Crystal record: Mg2Ti2Ir2InAl (P-4m2)

This crystal was derived from Mg2Ti2Ir2GaAl (P-4m2) by replacing Ga by In.

The geometry is from PBEsol (VASP, 450 eV cutoff) under symmetry constraints. Values from the hybrid HSE06 (VASP), the machine-learned potential MACE-MPA-0 and r2SCAN (VASP) follow a separate relaxation.

Computing times, on virtual CPUs of a shared Intel Xeon server
Method | k-points | One run
PBEsol (VASP) | 9×9×6 | not given
r2SCAN (VASP) | 9×9×6 | not given
TASK (GPAW) | 9×9×6 | 4.3 min on 4 CPUs
DD-r2SCANH (VASP) | 5×5×4 | not given
HSE06 (VASP) | 4×4×3 | not given
MACE-MPA-0 | n/a | under 1 s on 1 CPU
One run is the wall time to compute the 8-atom cell from scratch, at fixed geometry with those k-points, plus any analysis of its bands, orbitals and charges, which differs between methods. One run of DD-r2SCANH (VASP) leaves out the run for its permittivity. Semilocal runs correct the energies, forces and stresses of HSE06 (VASP) for a coarse k-mesh, and a single run's time leaves them out.

Spin-orbit coupling is left out of the properties listed below, though the crystal holds Ir. The HSE06 k-mesh is coarse, which can put its gap about 0.1 eV off.

Property | PBEsol | HSE06 | MACE-MPA-0 | r2SCAN
Band gap (eV) | 0.78 | 1.23 | n/a | 0.90
Formation energy (eV/atom) | −0.539 | −0.670 | −0.484 | −0.632
Volume per atom (Å³) | 15.58 | 15.63 | 16.08 | 15.79
Bulk modulus (GPa) | 153 | n/a | 151 | 154
Harmonic-mean hole mass (m_e) | 0.68 | 0.60 | n/a | 0.66
Shear modulus (GPa) | 62 | n/a | 47 | 65
Debye temperature from elasticity (K) | 351 | n/a | 310 | 360
Highest TO phonon at Γ (cm⁻¹) | 380 | n/a | 371 | 383

In PBEsol the gap is indirect; the valence edge is mainly Ti d and Ir d; the conduction edge is mainly Ti d.

At 0 K, PBEsol finds no imaginary vibration at the zone centre.

The crystal is tetragonal (P-4m2). Its primitive cell in extended XYZ format, in Å:
8
Lattice="4.4217 0 0 0 4.4217 0 0 0 6.3741" pbc="T T T"
Mg 0 2.211 1.665
Mg 2.211 0 4.709
Al 0 0 3.187
Ti 0 0 0
Ti 2.211 2.211 3.187
In 2.211 2.211 0
Ir 0 2.211 4.676
Ir 2.211 0 1.698